Relaxed structures: Al3InGa2P3As3

In Al3InGa2P3As3, one P atom in 9 (site 1 of 2) was replaced by Si, S or Sn. All runs used one cell of 36 atoms, in which the atoms and the lattice relaxed.

Si substituting for P (site 1 of 2) in Al3InGa2P3As3 (Cm), 1 in 9, relaxed in PBEsol:
36
Lattice="3.9821 -4.6023 6.4947 -1.997 5.749 6.4957 -8.0017 -4.617 6.5073" pbc="T T T"
Ga -0.006 0.004 0.042
As -1.995 -1.135 4.103
Ga 1.99 -1.168 6.545
Ga -3.988 2.29 6.545
In -0.007 2.296 6.533
Ga -4.005 -4.63 6.57
In -0.017 -4.636 6.555
Ga -2.001 -1.156 6.567
In -6.013 -1.143 6.565
P -6.002 -3.585 7.326
P -2.115 -3.39 7.332
P 2.078 -3.403 7.318
P 0.004 -0.13 7.334
P -3.894 0.043 7.336
P -2.095 3.515 7.319
Al -5.989 -3.498 9.692
Al 1.992 -3.456 9.679
Al -2.03 -3.417 9.705
Al -3.999 -0.005 9.706
Al 0.009 -0.039 9.705
Al -2.018 3.484 9.685
Al -5.967 3.424 9.762
As -7.988 -2.306 10.435
As -1.991 1.163 10.429
As -2.01 -5.742 10.455
As -6.011 -5.779 10.583
As -4.037 -2.306 10.566
As 0.003 -2.33 10.561
As -5.998 1.119 10.597
Ga -4.023 -2.306 13.047
P -4.149 -4.547 13.83
Si -2.012 -1.313 13.834
P -5.929 -1.122 13.845
Al -4.032 -4.574 16.197
Al -6.008 -1.163 16.207
As -6.026 -3.459 17.075

S substituting for P (site 1 of 2) in Al3InGa2P3As3 (Cm), 1 in 9, relaxed in PBEsol:
36
Lattice="3.9931 -4.5903 6.5029 -1.9782 5.7519 6.5015 -7.9587 -4.5956 6.4822" pbc="T T T"
Al -0.008 -2.267 3.218
As -2 -1.142 4.068
Ga -7.953 -4.584 6.531
Ga -3.978 -4.587 6.525
In 0.008 -4.488 6.52
In -5.958 -1.158 6.504
Ga -1.981 -1.136 6.544
Ga -3.881 2.256 6.539
In 0.016 2.3 6.542
Ga 2.008 -1.145 6.558
P -5.957 -3.568 7.331
P -2.108 -3.365 7.346
P 0.019 -0.122 7.341
P 2.114 -3.384 7.37
P -3.883 0.044 7.351
P -2.075 3.535 7.359
Al -5.945 -3.482 9.691
Al -1.995 -3.411 9.703
Al 2.006 -3.435 9.725
Al -3.974 0.006 9.704
Al 0.048 -0.024 9.699
Al -5.927 3.423 9.696
As -1.961 -5.742 10.396
As -7.937 -2.286 10.421
As -1.961 1.146 10.43
As -5.96 -5.758 10.572
As -3.98 -2.285 10.564
As 0.005 -2.299 10.586
As -5.964 1.144 10.55
Ga -4.052 -2.324 13.013
P -4.053 -4.529 13.835
S -1.955 -1.265 13.841
P -5.864 -1.068 13.842
Al -3.984 -4.554 16.195
Al -5.958 -1.144 16.197
As -5.965 -3.43 17.067

Sn substituting for P (site 1 of 2) in Al3InGa2P3As3 (Cm), 1 in 9, relaxed in PBEsol:
36
Lattice="3.9905 -4.6033 6.5316 -2.0061 5.7585 6.5414 -8.0661 -4.6401 6.5579" pbc="T T T"
Al -4.013 -2.325 3.477
As -1.988 -1.133 4.167
In -0.015 -4.501 6.52
Ga -3.873 2.26 6.498
Ga -4.054 -4.663 6.635
Ga -8.052 -4.633 6.579
Ga -2.012 -1.156 6.635
Ga 1.99 -1.173 6.583
In -6.078 -1.138 6.638
In -0.005 2.294 6.566
P -6.053 -3.596 7.375
P -2.156 -3.4 7.397
P 2.11 -3.402 7.354
P 0.004 -0.131 7.387
P -3.928 0.041 7.39
P -2.071 3.532 7.359
Al -6.057 -3.523 9.743
Al 2.006 -3.47 9.718
Al -2.034 3.493 9.736
Al -2.06 -3.433 9.778
Al -4.043 0.003 9.77
Al 0.013 -0.032 9.757
As -8.052 -2.326 10.508
As -2.01 1.165 10.454
As -2.078 -5.746 10.57
As -4.097 -2.32 10.6
As 0.009 -2.345 10.572
As -6.077 -5.803 10.657
As -6.05 1.09 10.713
Ga -4.204 -2.376 13.076
P -4.227 -4.577 13.941
Sn -2.048 -1.335 13.961
P -6.016 -1.141 13.966
Al -4.091 -4.587 16.314
Al -6.074 -1.18 16.334
As -6.087 -3.477 17.192
